Relaxed structures: Fe2Co2PtNi

Biaxial strain was applied to Fe2Co2PtNi in the (010) plane. Positive strain is tensile. Indices refer to the conventional cell of the ordered crystal (Amm2). The atoms and the rest of the lattice relaxed, so that the only stress is the imposed one.

Fe2Co2PtNi (Amm2), -1.2% biaxial strain in the (010) plane, spin-polarized, relaxed in PBEsol (VASP):
{"group": "Amm2", "cell": {"a": 3.47, "b": 3.697, "c": 10.71}, "sites": [["Co", "2b", 0.5, 0, 0.166], ["Co", "2b", 0.5, 0, 0.4946], ["Fe", "2a", 0, 0, 0.0005], ["Fe", "2a", 0, 0, 0.3346], ["Ni", "2b", 0.5, 0, 0.8375], ["Pt", "2a", 0, 0, 0.6669]]}

Fe2Co2PtNi (Amm2), +1.2% biaxial strain in the (010) plane, spin-polarized, relaxed in PBEsol (VASP):
{"group": "Amm2", "cell": {"a": 3.555, "b": 3.592, "c": 10.97}, "sites": [["Co", "2b", 0.5, 0, 0.1652], ["Co", "2b", 0.5, 0, 0.4969], ["Fe", "2a", 0, 0, 0.3353], ["Fe", "2a", 0, 0, 0.9996], ["Ni", "2b", 0.5, 0, 0.8359], ["Pt", "2a", 0, 0, 0.6672]]}

Fe2Co2PtNi (Amm2), +2.4% biaxial strain in the (010) plane, spin-polarized, relaxed in PBEsol (VASP):
{"group": "Amm2", "cell": {"a": 3.597, "b": 3.538, "c": 11.1}, "sites": [["Co", "2b", 0.5, 0, 0.5021], ["Co", "2b", 0.5, 0, 0.8351], ["Fe", "2a", 0, 0, 0.0009], ["Fe", "2a", 0, 0, 0.6645], ["Ni", "2b", 0.5, 0, 0.1648], ["Pt", "2a", 0, 0, 0.3327]]}

Fe2Co2PtNi (Amm2), +2.4% biaxial strain in the (010) plane, other dimensions held, spin-polarized, relaxed in PBEsol (VASP):
{"group": "Amm2", "cell": {"a": 3.597, "b": 3.644, "c": 11.1}, "sites": [["Co", "2b", 0.5, 0, 0.165], ["Co", "2b", 0.5, 0, 0.4971], ["Fe", "2a", 0, 0, 0.0003], ["Fe", "2a", 0, 0, 0.3346], ["Ni", "2b", 0.5, 0, 0.8356], ["Pt", "2a", 0, 0, 0.6673]]}
